Relaxed structures: NbNi2Cu

In NbNi2Cu, a fraction x of the Nb atoms was replaced by Ta. Every composition used one cell of 16 atoms with 4 of these sites, and the atoms and the lattice relaxed.

NbNi2Cu (Pmmn), relaxed in r2SCAN (VASP):
{"group": "Pmmn", "origin": 2, "cell": {"a": 4.306, "b": 5.211, "c": 4.417}, "sites": [["Cu", "2b", 0.25, 0.75, 0.1935], ["Nb", "2a", 0.25, 0.25, 0.1656], ["Ni", "4e", 0.25, 0.5016, 0.6724]]}

NbNi2Cu (Pmmn), relaxed in PBEsol (VASP):
{"group": "Pmmn", "origin": 2, "cell": {"a": 4.285, "b": 5.18, "c": 4.405}, "sites": [["Cu", "2b", 0.25, 0.75, 0.1908], ["Nb", "2a", 0.25, 0.25, 0.1649], ["Ni", "4e", 0.25, 0.5018, 0.6715]]}

TaNb3Ni8Cu4 (Fmm2), relaxed in PBEsol (VASP):
{"group": "Fmm2", "cell": {"a": 8.568, "b": 10.359, "c": 8.811}, "sites": [["Cu", "8c", 0, 0.2499, 0.4048], ["Cu", "8d", 0.2496, 0, 0.0951], ["Nb", "4a", 0, 0, 0.4178], ["Nb", "8b", 0.25, 0.25, 0.0824], ["Ni", "8c", 0, 0.1257, 0.6644], ["Ni", "8c", 0, 0.1259, 0.1643], ["Ni", "16e", 0.2496, 0.124, 0.8357], ["Ta", "4a", 0, 0, 0.9173]]}

TaNbNi4Cu2 (Pmm2), relaxed in r2SCAN (VASP):
{"group": "Pmm2", "cell": {"a": 4.301, "b": 5.209, "c": 4.418}, "sites": [["Cu", "1b", 0, 0.5, 0.808], ["Cu", "1c", 0.5, 0, 0.1924], ["Nb", "1a", 0, 0, 0.835], ["Ni", "2g", 0, 0.2521, 0.328], ["Ni", "2h", 0.5, 0.2489, 0.6716], ["Ta", "1d", 0.5, 0.5, 0.1655]]}

TaNbNi4Cu2 (Pmm2), relaxed in PBEsol (VASP):
{"group": "Pmm2", "cell": {"a": 4.282, "b": 5.18, "c": 4.406}, "sites": [["Cu", "1b", 0, 0.5, 0.8104], ["Cu", "1c", 0.5, 0, 0.1899], ["Nb", "1a", 0, 0, 0.8354], ["Ni", "2g", 0, 0.2521, 0.3287], ["Ni", "2h", 0.5, 0.2485, 0.6709], ["Ta", "1d", 0.5, 0.5, 0.165]]}

Ta3NbNi8Cu4 (Fmm2), relaxed in PBEsol (VASP):
{"group": "Fmm2", "cell": {"a": 8.563, "b": 10.357, "c": 8.814}, "sites": [["Cu", "8c", 0, 0.2499, 0.0946], ["Cu", "8d", 0.2496, 0, 0.4054], ["Nb", "4a", 0, 0, 0.0821], ["Ni", "8c", 0, 0.1259, 0.8354], ["Ni", "8c", 0, 0.1261, 0.3355], ["Ni", "16e", 0.2496, 0.1241, 0.6646], ["Ta", "4a", 0, 0, 0.5826], ["Ta", "8b", 0.25, 0.25, 0.4176]]}

TaNi2Cu (Pmmn), relaxed in r2SCAN (VASP):
{"group": "Pmmn", "origin": 2, "cell": {"a": 4.297, "b": 5.204, "c": 4.419}, "sites": [["Cu", "2b", 0.25, 0.75, 0.1908], ["Ni", "4e", 0.25, 0.5017, 0.6712], ["Ta", "2a", 0.25, 0.25, 0.1651]]}

TaNi2Cu (Pmmn), relaxed in PBEsol (VASP):
{"group": "Pmmn", "origin": 2, "cell": {"a": 4.281, "b": 5.178, "c": 4.407}, "sites": [["Cu", "2b", 0.25, 0.75, 0.1886], ["Ni", "4e", 0.25, 0.5019, 0.6706], ["Ta", "2a", 0.25, 0.25, 0.1647]]}
